YTiP2 (R-3m)

This crystal was built from YHfP2 (R-3m) by replacing Hf by Ti.

r2SCAN: meta-GGA DFT (our DFT code), gave the structure
HSE06: hybrid DFT (our DFT code), relaxed for itself

Computing times, on virtual CPUs of a shared AMD EPYC server
Method | k-points | One run
r2SCAN (our DFT code) | 11×11×11 | 34 s on 1 CPU
r2SCAN+SOC (our DFT code) | 11×11×11 | 53 s on 1 CPU
rMS-RPBEl (VASP) | 11×11×11 | not given
HSE06 (our DFT code) | 9×9×9 | 34 s on 4 CPUs
PBEsol+DMFT (w2dynamics) | 12×12×12 | not given
One run is the wall time to compute the 4-atom cell from scratch, at fixed geometry with those k-points, plus any analysis of its bands, orbitals and charges, which differs between methods. DMFT's k-points and times are for primitive cells, which can have fewer atoms, and one run covers its bands and all the iterations of its loop.

The formation energy's elemental references include orthorhombic P. The plasma energy is the unscreened one, from the bands' slopes on the Fermi surface, which was sampled on a fine grid of its own, and not on the k-mesh. It is not the plasmon's energy, which is shifted by transitions between bands. Among metals that have been measured, Drude fits to optical data mostly come within 10% of such values for simple and noble metals. They are up to about 40% lower for transition metals and their compounds, and lower still for strongly correlated ones. The mean over directions is a root mean square. The resistivity is only the part that phonons cause in a perfect, ordered crystal, by the Boltzmann equation with harmonic phonons and no thermal expansion. In tests, half of 74 compounds measured 1.1 to 2 times r2SCAN's value, or 1.2 to 2.1 times PBEsol's, in part from their defects. A quarter measured more, carbides often several times as much, and a few about a third less than was computed. The mean over directions is the inverse of the mean conductivity, and is near a polycrystal's value. HSE06 tends to make a metal's bands too wide and its moments too large, so a GGA is often nearer to measurement.

The crystal is trigonal (R-3m). Its primitive cell in fractional coordinates:
a, b, c = 3.75, 3.75, 6.538 Å; α, β, γ = 90°, 106.66°, 120°
P 0.4796 0.2398 0.7194
P 0.5204 0.7602 0.2806
Y 0 0 0
Ti 0 0.5 0.5

At 0 K, r2SCAN finds no imaginary vibration in a supercell of 256 atoms.

Formation energy (eV/atom): r2SCAN gives −1.499, HSE06 gives −1.479
Volume per atom (Å³): r2SCAN gives 18.78, HSE06 gives 18.45
Resistivity from phonons at 300 K (mean over directions), in μΩ cm: r2SCAN gives 30.7
Drude plasma energy (mean over directions), in eV: r2SCAN gives 4.23

It has no band gap in r2SCAN, and the states at the Fermi level are mainly Ti d. It has none in HSE06 either. Dynamical mean-field theory (PBEsol+DMFT in w2dynamics; U = 3.7 eV and J = 0.57 eV on Ti d; a static U of 2 eV on P p) describes the paramagnet at 600 K. Such results depend on U and J, and some true Mott insulators stay metals. The paramagnet is a Fermi liquid. It has a mass enhancement of 1.2 and no large unscreened d moment.